Computed properties of Fe2IrGa (Fm-3m)

Fe2IrGa was built from Fe2CoGa (Fm-3m) by replacing Co by Ir.

VASP relaxed the cell in PBEsol, with PBE PAW potentials (Fe, Ga_d, Ir), a 450 eV cutoff, Gaussian smearing of 0.1 eV. A copy was also relaxed with the machine-learned potential SevenNet-l3i5.

Computing times, on virtual CPUs of a shared server
Method | k-points | One run
PBEsol (VASP) | 12×12×12 | 1.9 min on 1 CPU
SevenNet-l3i5 | n/a | under 1 s on 1 CPU
One run is the wall time to compute the 4-atom cell from scratch, at fixed geometry with those k-points, plus any analysis of its bands, orbitals and charges, which differs between methods.

A machine-learned potential finds that this structure, once disturbed, distorts and gains at least 121 meV per atom. The density of states is a broadened average over interpolated bands, and can be 20% or more from the value at the Fermi level itself. The Fermi velocity is from interpolated bands, which at times puts it 10 to 20% too low. Bulk Fe2IrGa was computed with parallel spins. At its relaxed geometry under PBEsol, one antiparallel start ends about 30 meV per magnetic atom higher, and no other order was tried.

Cubic, Fm-3m (No. 225), with a = 5.861 Å
Fe 8c (1/4, 1/4, 1/4)
Ir 4a (0, 0, 0)
Ga 4b (0, 0, 1/2)

Formation energy (eV/atom): PBEsol gives −0.006, SevenNet-l3i5 gives −0.099
Spin moment per atom (μB): PBEsol gives 1.28
Volume per atom (Å³): PBEsol gives 12.59, SevenNet-l3i5 gives 13.64
Density of states at E_F (states/eV per atom): PBEsol gives 1.13
Mean Fermi velocity (10⁵ m/s): PBEsol gives 2.8

It has no band gap in PBEsol, and the states at the Fermi level are mainly Fe d.

At 0 K, SevenNet-l3i5 finds it unstable against strain.